Relaxed structures: V5Ru4Co

Biaxial strain was applied to V5Ru4Co in the (001) plane. Positive strain is tensile. The atoms and the rest of the lattice relaxed, so that the only stress is the imposed one.

V5Ru4Co (P4/mmm), -0.75% biaxial strain in the (001) plane, spin-polarized, relaxed in r2SCAN (VASP):
{"group": "P4/mmm", "cell": {"a": 2.971, "c": 14.895}, "sites": [["Co", "1d", 0.5, 0.5, 0.5], ["Ru", "2h", 0.5, 0.5, 0.1039], ["Ru", "2h", 0.5, 0.5, 0.307], ["V", "1a", 0, 0, 0], ["V", "2g", 0, 0, 0.2028], ["V", "2g", 0, 0, 0.4068]]}

V5Ru4Co (P4/mmm), -0.75% biaxial strain in the (001) plane, spin-polarized, relaxed in PBEsol (VASP):
{"group": "P4/mmm", "cell": {"a": 2.956, "c": 14.561}, "sites": [["Co", "1d", 0.5, 0.5, 0.5], ["Ru", "2h", 0.5, 0.5, 0.1025], ["Ru", "2h", 0.5, 0.5, 0.3083], ["V", "1a", 0, 0, 0], ["V", "2g", 0, 0, 0.2057], ["V", "2g", 0, 0, 0.4102]]}

V5Ru4Co (P4/mmm), -1.5% biaxial strain in the (001) plane, spin-polarized, relaxed in r2SCAN (VASP):
{"group": "P4/mmm", "cell": {"a": 2.949, "c": 15.026}, "sites": [["Co", "1d", 0.5, 0.5, 0.5], ["Ru", "2h", 0.5, 0.5, 0.1043], ["Ru", "2h", 0.5, 0.5, 0.3066], ["V", "1a", 0, 0, 0], ["V", "2g", 0, 0, 0.203], ["V", "2g", 0, 0, 0.4068]]}

V5Ru4Co (P4/mmm), -1.5% biaxial strain in the (001) plane, spin-polarized, relaxed in PBEsol (VASP):
{"group": "P4/mmm", "cell": {"a": 2.934, "c": 14.767}, "sites": [["Co", "1d", 0.5, 0.5, 0.5], ["Ru", "2h", 0.5, 0.5, 0.1021], ["Ru", "2h", 0.5, 0.5, 0.3076], ["V", "1a", 0, 0, 0], ["V", "2g", 0, 0, 0.2048], ["V", "2g", 0, 0, 0.4089]]}

V5Ru4Co (P4/mmm), -2.25% biaxial strain in the (001) plane, spin-polarized, relaxed in r2SCAN (VASP):
{"group": "P4/mmm", "cell": {"a": 2.926, "c": 15.182}, "sites": [["Co", "1d", 0.5, 0.5, 0.5], ["Ru", "2h", 0.5, 0.5, 0.105], ["Ru", "2h", 0.5, 0.5, 0.3057], ["V", "1a", 0, 0, 0], ["V", "2g", 0, 0, 0.2036], ["V", "2g", 0, 0, 0.4071]]}

V5Ru4Co (P4/mmm), -2.25% biaxial strain in the (001) plane, spin-polarized, relaxed in PBEsol (VASP):
{"group": "P4/mmm", "cell": {"a": 2.912, "c": 14.982}, "sites": [["Co", "1d", 0.5, 0.5, 0.5], ["Ru", "2h", 0.5, 0.5, 0.1021], ["Ru", "2h", 0.5, 0.5, 0.3078], ["V", "1a", 0, 0, 0], ["V", "2g", 0, 0, 0.2043], ["V", "2g", 0, 0, 0.4079]]}

V5Ru4Co (P4/mmm), -2.25% biaxial strain in the (001) plane, other dimensions held, spin-polarized, relaxed in r2SCAN (VASP):
{"group": "P4/mmm", "cell": {"a": 2.926, "c": 14.766}, "sites": [["Co", "1d", 0.5, 0.5, 0.5], ["Ru", "2h", 0.5, 0.5, 0.1035], ["Ru", "2h", 0.5, 0.5, 0.3065], ["V", "1a", 0, 0, 0], ["V", "2g", 0, 0, 0.2035], ["V", "2g", 0, 0, 0.4074]]}

V5Ru4Co (P4/mmm), -2.25% biaxial strain in the (001) plane, other dimensions held, spin-polarized, relaxed in PBEsol (VASP):
{"group": "P4/mmm", "cell": {"a": 2.912, "c": 14.424}, "sites": [["Co", "1d", 0.5, 0.5, 0.5], ["Ru", "2h", 0.5, 0.5, 0.1027], ["Ru", "2h", 0.5, 0.5, 0.3086], ["V", "1a", 0, 0, 0], ["V", "2g", 0, 0, 0.206], ["V", "2g", 0, 0, 0.4107]]}
